Relaxed structures: Pt3Ag

In Pt3Ag, a fraction x of the Pt atoms was replaced by Pd. Every composition used one cell of 8 atoms with 6 of these sites, and the atoms and the lattice relaxed.

Pt3Ag (C2/m), relaxed in PBEsol (our DFT code):
{"group": "C2/m", "cell": {"a": 4.771, "b": 2.757, "c": 9.455, "beta": 99.84}, "sites": [["Ag", "2d", 0, 0.5, 0.5], ["Pt", "2a", 0, 0, 0], ["Pt", "4i", 0.2496, 0.5, 0.2472]]}

Pt3Ag (C2/m), relaxed in vdW-DF2 (VASP):
{"group": "C2/m", "cell": {"a": 4.998, "b": 2.89, "c": 10.009, "beta": 99.64}, "sites": [["Ag", "2d", 0, 0.5, 0.5], ["Pt", "2a", 0, 0, 0], ["Pt", "4i", 0.2493, 0.5, 0.2468]]}

Pt3Ag (C2/m), relaxed in r2SCAN+D3(BJ) (our DFT code):
{"group": "C2/m", "cell": {"a": 4.771, "b": 2.758, "c": 9.5, "beta": 99.76}, "sites": [["Ag", "2d", 0, 0.5, 0.5], ["Pt", "2a", 0, 0, 0], ["Pt", "4i", 0.2497, 0.5, 0.2474]]}

Pt3Ag (C2/m), relaxed in HSE06 (our DFT code):
{"group": "C2/m", "cell": {"a": 4.77, "b": 2.761, "c": 9.597, "beta": 99.81}, "sites": [["Ag", "2d", 0, 0.5, 0.5], ["Pt", "2a", 0, 0, 0], ["Pt", "4i", 0.25, 0.5, 0.2462]]}

Pt3Ag (C2/m), relaxed in HSEsol (our DFT code):
{"group": "C2/m", "cell": {"a": 4.732, "b": 2.738, "c": 9.495, "beta": 99.88}, "sites": [["Ag", "2d", 0, 0.5, 0.5], ["Pt", "2a", 0, 0, 0], ["Pt", "4i", 0.2499, 0, 0.7532]]}

PdPt5Ag2 (P2/m), relaxed in PBEsol (our DFT code):
{"group": "P2/m", "cell": {"a": 4.769, "b": 2.757, "c": 9.416, "beta": 99.89}, "sites": [["Ag", "1f", 0, 0.5, 0.5], ["Ag", "1g", 0.5, 0, 0.5], ["Pd", "1a", 0, 0, 0], ["Pt", "1e", 0.5, 0.5, 0], ["Pt", "2m", 0.251, 0, 0.7543], ["Pt", "2n", 0.2485, 0.5, 0.2463]]}

Pd3Pt3Ag2 (P2/m), relaxed in PBEsol (our DFT code):
{"group": "P2/m", "cell": {"a": 4.774, "b": 2.757, "c": 9.323, "beta": 99.63}, "sites": [["Ag", "1f", 0, 0.5, 0.5], ["Ag", "1g", 0.5, 0, 0.5], ["Pd", "1a", 0, 0, 0], ["Pd", "2m", 0.2479, 0, 0.7521], ["Pt", "1e", 0.5, 0.5, 0], ["Pt", "2n", 0.2503, 0.5, 0.2446]]}

Pd3Pt3Ag2 (P2/m), relaxed in vdW-DF2 (VASP):
{"group": "P2/m", "cell": {"a": 5.026, "b": 2.901, "c": 9.829, "beta": 99.37}, "sites": [["Ag", "1f", 0, 0.5, 0.5], ["Ag", "1g", 0.5, 0, 0.5], ["Pd", "1a", 0, 0, 0], ["Pd", "2m", 0.2447, 0, 0.7515], ["Pt", "1e", 0.5, 0.5, 0], ["Pt", "2n", 0.2527, 0.5, 0.2429]]}

Pd3Pt3Ag2 (P2/m), relaxed in r2SCAN+D3(BJ) (our DFT code):
{"group": "P2/m", "cell": {"a": 4.782, "b": 2.763, "c": 9.349, "beta": 99.51}, "sites": [["Ag", "1f", 0, 0.5, 0.5], ["Ag", "1g", 0.5, 0, 0.5], ["Pd", "1a", 0, 0, 0], ["Pd", "2m", 0.2467, 0, 0.7514], ["Pt", "1e", 0.5, 0.5, 0], ["Pt", "2n", 0.2511, 0.5, 0.2444]]}

Pd3Pt3Ag2 (P2/m), relaxed in HSE06 (our DFT code):
{"group": "P2/m", "cell": {"a": 4.788, "b": 2.786, "c": 9.411, "beta": 99.14}, "sites": [["Ag", "1f", 0, 0.5, 0.5], ["Ag", "1g", 0.5, 0, 0.5], ["Pd", "1a", 0, 0, 0], ["Pd", "2m", 0.2408, 0, 0.7503], ["Pt", "1e", 0.5, 0.5, 0], ["Pt", "2n", 0.2547, 0.5, 0.2405]]}

Pd3Pt3Ag2 (P2/m), relaxed in HSEsol (our DFT code):
{"group": "P2/m", "cell": {"a": 4.736, "b": 2.759, "c": 9.314, "beta": 99.26}, "sites": [["Ag", "1f", 0, 0.5, 0.5], ["Ag", "1g", 0.5, 0, 0.5], ["Pd", "1a", 0, 0, 0], ["Pd", "2m", 0.2421, 0, 0.7502], ["Pt", "1e", 0.5, 0.5, 0], ["Pt", "2n", 0.2536, 0.5, 0.2416]]}

Pd5PtAg2 (P2/m), relaxed in PBEsol (our DFT code):
{"group": "P2/m", "cell": {"a": 4.769, "b": 2.762, "c": 9.28, "beta": 100.05}, "sites": [["Ag", "1f", 0, 0.5, 0.5], ["Ag", "1g", 0.5, 0, 0.5], ["Pd", "1a", 0, 0, 0], ["Pd", "2m", 0.252, 0, 0.7537], ["Pd", "2n", 0.2481, 0.5, 0.2469], ["Pt", "1e", 0.5, 0.5, 0]]}

Pd3Ag (C2/m), relaxed in r2SCAN (our DFT code):
{"group": "C2/m", "cell": {"a": 4.814, "b": 2.787, "c": 9.347, "beta": 99.99}, "sites": [["Ag", "2d", 0, 0.5, 0.5], ["Pd", "2a", 0, 0, 0], ["Pd", "4i", 0.2489, 0.5, 0.2464]]}

Pd3Ag (C2/m), relaxed in PBEsol (our DFT code):
{"group": "C2/m", "cell": {"a": 4.767, "b": 2.761, "c": 9.266, "beta": 100.02}, "sites": [["Ag", "2d", 0, 0.5, 0.5], ["Pd", "2a", 0, 0, 0], ["Pd", "4i", 0.2487, 0.5, 0.2463]]}

Pd3Ag (C2/m), relaxed in vdW-DF2 (VASP):
{"group": "C2/m", "cell": {"a": 5.039, "b": 2.913, "c": 9.75, "beta": 99.95}, "sites": [["Ag", "2d", 0, 0.5, 0.5], ["Pd", "2a", 0, 0, 0], ["Pd", "4i", 0.2488, 0.5, 0.246]]}

Pd3Ag (C2/m), relaxed in r2SCAN+D3(BJ) (our DFT code):
{"group": "C2/m", "cell": {"a": 4.785, "b": 2.769, "c": 9.281, "beta": 99.99}, "sites": [["Ag", "2d", 0, 0.5, 0.5], ["Pd", "2a", 0, 0, 0], ["Pd", "4i", 0.249, 0.5, 0.2466]]}

Pd3Ag (C2/m), relaxed in HSE06 (our DFT code):
{"group": "C2/m", "cell": {"a": 4.914, "b": 2.742, "c": 9.323, "beta": 98.17}, "sites": [["Ag", "2d", 0, 0.5, 0.5], ["Pd", "2a", 0, 0, 0], ["Pd", "4i", 0.2449, 0, 0.7534]]}

Pd3Ag (C2/m), relaxed in HSEsol (our DFT code):
{"group": "C2/m", "cell": {"a": 4.841, "b": 2.711, "c": 9.22, "beta": 98.33}, "sites": [["Ag", "2d", 0, 0.5, 0.5], ["Pd", "2a", 0, 0, 0], ["Pd", "4i", 0.2456, 0, 0.7532]]}
